Relaxed structures: Fe4AsP

The amount of Zn in Fe4AsP was varied, by putting it in place of one As atom in cells of 48 and 24 atoms. In each cell the atoms and the lattice relaxed.

Zn substituting for As in Fe4AsP (P4mm), 12.5% Zn, spin-polarized, not the ground state, relaxed in PBE:
{"group": "I4mm", "cell": {"a": 9.933, "c": 11.705}, "sites": [["As", "2a", 0, 0, 0.876], ["As", "4b", 0, 0.5, 0.3695], ["As", "8c", 0.2481, 0.2481, 0.3686], ["Fe", "2a", 0, 0, 0.1512], ["Fe", "2a", 0, 0, 0.6774], ["Fe", "4b", 0, 0.5, 0.1686], ["Fe", "8c", 0.1211, 0.1211, 0.5051], ["Fe", "8c", 0.1281, 0.1281, 0.0074], ["Fe", "8c", 0.2434, 0.2434, 0.6721], ["Fe", "8d", 0, 0.2509, 0.8215], ["Fe", "8d", 0, 0.2512, 0.3187], ["Fe", "16e", 0.1241, 0.3734, 0.5065], ["P", "8d", 0, 0.2509, 0.6323], ["P", "8d", 0, 0.2519, 0.1278], ["Zn", "2a", 0, 0, 0.3529]]}

Zn substituting for As in Fe4AsP (P4mm), 25% Zn, spin-polarized, not the ground state, relaxed in PBE:
{"group": "I4mm", "cell": {"a": 6.961, "c": 11.87}, "sites": [["As", "2a", 0, 0, 0.8722], ["As", "4b", 0, 0.5, 0.3681], ["Fe", "2a", 0, 0, 0.1547], ["Fe", "2a", 0, 0, 0.6768], ["Fe", "4b", 0, 0.5, 0.1739], ["Fe", "8c", 0.247, 0.247, 0.819], ["Fe", "8d", 0, 0.2443, 0.5053], ["Fe", "8d", 0, 0.2538, 0.0074], ["P", "8c", 0.2491, 0.2491, 0.6328], ["Zn", "2a", 0, 0, 0.3542]]}
